Relaxed structures: PbSnCl4

Biaxial strain was applied to PbSnCl4 in the (11-20) plane. Positive strain is tensile. Indices refer to the conventional cell of the ordered crystal (R-3m). On the cubic axes of the simpler crystal in which Sn and Pb aren't told apart, (11-20) is of the type {110}. The atoms and the rest of the lattice relaxed, so that the only stress is the imposed one.

PbSnCl4 (R-3m), -1.2% biaxial strain in the (11-20) plane, relaxed in PBE (Quantum ESPRESSO):
{"group": "C2/m", "cell": {"a": 8.493, "b": 5.034, "c": 8.488, "beta": 109.48}, "sites": [["Cl", "4i", 0.1224, 0, 0.3726], ["Cl", "4i", 0.1255, 0.5, 0.8796], ["Pb", "2d", 0, 0.5, 0.5], ["Sn", "2a", 0, 0, 0]]}

PbSnCl4 (R-3m), -2.4% biaxial strain in the (11-20) plane, relaxed in PBE (Quantum ESPRESSO):
{"group": "C2/m", "cell": {"a": 8.389, "b": 5.104, "c": 8.385, "beta": 109.48}, "sites": [["Cl", "4i", 0.1209, 0, 0.3737], ["Cl", "4i", 0.1249, 0.5, 0.8807], ["Pb", "2d", 0, 0.5, 0.5], ["Sn", "2a", 0, 0, 0]]}

PbSnCl4 (R-3m), -3.6% biaxial strain in the (11-20) plane, relaxed in PBE (Quantum ESPRESSO):
{"group": "C2/m", "cell": {"a": 8.286, "b": 5.174, "c": 8.282, "beta": 109.48}, "sites": [["Cl", "4i", 0.1194, 0, 0.3747], ["Cl", "4i", 0.1242, 0.5, 0.8819], ["Pb", "2d", 0, 0.5, 0.5], ["Sn", "2a", 0, 0, 0]]}

PbSnCl4 (R-3m), -3.6% biaxial strain in the (11-20) plane, other dimensions held, relaxed in PBE (Quantum ESPRESSO):
{"group": "C2/m", "cell": {"a": 8.286, "b": 4.963, "c": 8.282, "beta": 109.48}, "sites": [["Cl", "4i", 0.1214, 0, 0.3733], ["Cl", "4i", 0.1249, 0.5, 0.8806], ["Pb", "2d", 0, 0.5, 0.5], ["Sn", "2a", 0, 0, 0]]}
